Relaxed structures: Sr

Films of Sr with (001) faces were cut to different thicknesses. Each has the bulk's composition, and bare surfaces. The in-plane lattice was held at the bulk's, and all atoms relaxed.

The (001) surface of Sr (Im-3m), 7.0 Å film, relaxed in r2SCAN (VASP):
3
Lattice="4.8072 0 0 0 4.8072 0 0 0 17.6694" pbc="T T F"
Sr 2.404 2.404 6.327
Sr 0 0 8.835
Sr 2.404 2.404 11.342

The (001) surface of Sr (Im-3m), 7.0 Å film, relaxed in PBEsol (VASP):
3
Lattice="4.6692 0 0 0 4.6692 0 0 0 17.6694" pbc="T T F"
Sr 2.335 2.335 6.381
Sr 0 0 8.835
Sr 2.335 2.335 11.288

The (001) surface of Sr (Im-3m), 11.7 Å film, relaxed in r2SCAN (VASP):
5
Lattice="4.8072 0 0 0 4.8072 0 0 0 22.3389" pbc="T T F"
Sr 2.404 2.404 6.271
Sr 0 0 8.777
Sr 2.404 2.404 11.169
Sr 0 0 13.562
Sr 2.404 2.404 16.068

The (001) surface of Sr (Im-3m), 11.7 Å film, relaxed in PBEsol (VASP):
5
Lattice="4.6692 0 0 0 4.6692 0 0 0 22.3389" pbc="T T F"
Sr 2.335 2.335 6.437
Sr 0 0 8.879
Sr 2.335 2.335 11.169
Sr 0 0 13.46
Sr 2.335 2.335 15.902

The (001) surface of Sr (Im-3m), 16.3 Å film, relaxed in r2SCAN (VASP):
7
Lattice="4.8072 0 0 0 4.8072 0 0 0 27.0083" pbc="T T F"
Sr 2.404 2.404 6.2
Sr 0 0 8.705
Sr 2.404 2.404 11.083
Sr 0 0 13.504
Sr 2.404 2.404 15.925
Sr 0 0 18.304
Sr 2.404 2.404 20.809

The (001) surface of Sr (Im-3m), 16.3 Å film, relaxed in PBEsol (VASP):
7
Lattice="4.6692 0 0 0 4.6692 0 0 0 27.0083" pbc="T T F"
Sr 2.335 2.335 6.413
Sr 0 0 8.861
Sr 2.335 2.335 11.162
Sr 0 0 13.504
Sr 2.335 2.335 15.846
Sr 0 0 18.147
Sr 2.335 2.335 20.595

The (001) surface of Sr (Im-3m), 21.0 Å film, relaxed in r2SCAN (VASP):
9
Lattice="4.8072 0 0 0 4.8072 0 0 0 31.6778" pbc="T T F"
Sr 2.404 2.404 6.095
Sr 0 0 8.601
Sr 2.404 2.404 10.985
Sr 0 0 13.413
Sr 2.404 2.404 15.839
Sr 0 0 18.265
Sr 2.404 2.404 20.693
Sr 0 0 23.077
Sr 2.404 2.404 25.583

The (001) surface of Sr (Im-3m), 21.0 Å film, relaxed in PBEsol (VASP):
9
Lattice="4.6692 0 0 0 4.6692 0 0 0 31.6778" pbc="T T F"
Sr 2.335 2.335 6.399
Sr 0 0 8.844
Sr 2.335 2.335 11.14
Sr 0 0 13.481
Sr 2.335 2.335 15.839
Sr 0 0 18.196
Sr 2.335 2.335 20.538
Sr 0 0 22.834
Sr 2.335 2.335 25.279
